Computed properties of ScNiCuZn (F-43m)

ScNiCuZn was derived from TiNiCuZn (F-43m) by replacing Ti by Sc.

We optimised the atoms and lattice with plane-wave r2SCAN in our DFT code, keeping the symmetry. For comparison we relaxed it with PBEsol (our DFT code).

Computing times, on virtual CPUs of a shared AMD EPYC server
Method | k-points | One run
r2SCAN (our DFT code) | 11×11×11 | 26 s on 1 CPU
PBEsol (our DFT code) | 11×11×11 | 18 s on 1 CPU
r2SCAN+rVV10 (our DFT code) | 11×11×11 | 19 s on 1 CPU
r2SCAN-L (VASP) | 11×11×11 | not given
HSE06 (our DFT code) | 9×9×9 | 41 s on 4 CPUs
HISS (our DFT code) | 9×9×9 | 43 s on 4 CPUs
One run is the wall time to compute the 4-atom cell from scratch, at fixed geometry with those k-points, plus any analysis of its bands, orbitals and charges, which differs between methods.

The properties listed below are for a state with no moment on Ni. The plasma energy is the unscreened one, from the bands' slopes on the Fermi surface, which was sampled on a fine grid of its own, and not on the k-mesh. It is not the plasmon's energy, which is shifted by transitions between bands. Among metals that have been measured, Drude fits to optical data mostly come within 10% of such values for simple and noble metals. They are up to about 40% lower for transition metals and their compounds, and lower still for strongly correlated ones. The resistivity is only the part that phonons cause in a perfect, ordered crystal, by the Boltzmann equation with harmonic phonons and no thermal expansion. In tests, half of 74 compounds measured 1.1 to 2 times r2SCAN's value, or 1.2 to 2.1 times PBEsol's, in part from their defects. A quarter measured more, carbides often several times as much, and a few about a third less than was computed.

data_ScNiCuZn
_symmetry_space_group_name_H-M 'F-43m'
_symmetry_Int_Tables_number 216
_cell_length_a 6.058
_cell_length_b 6.058
_cell_length_c 6.058
_cell_angle_alpha 90
_cell_angle_beta 90
_cell_angle_gamma 90
loop_
_atom_site_label
_atom_site_fract_x
_atom_site_fract_y
_atom_site_fract_z
Sc1 0 0 0
Ni1 0.25 0.25 0.25
Cu1 0.25 0.25 0.75
Zn1 0 0 0.5

Property | Method and value
Formation energy (eV/atom) | r2SCAN gives −0.322, PBEsol gives −0.330
Volume per atom (Å³) | r2SCAN gives 13.89, PBEsol gives 13.66
Resistivity from phonons at 300 K (mean over directions), in μΩ cm | r2SCAN gives 21.6, PBEsol gives 22.2
Drude plasma energy (mean over directions), in eV | r2SCAN gives 5.86, PBEsol gives 5.78

It has no band gap in r2SCAN. It has none in HSE06 or HISS either.

At 0 K, r2SCAN finds no imaginary vibration in a supercell of 256 atoms.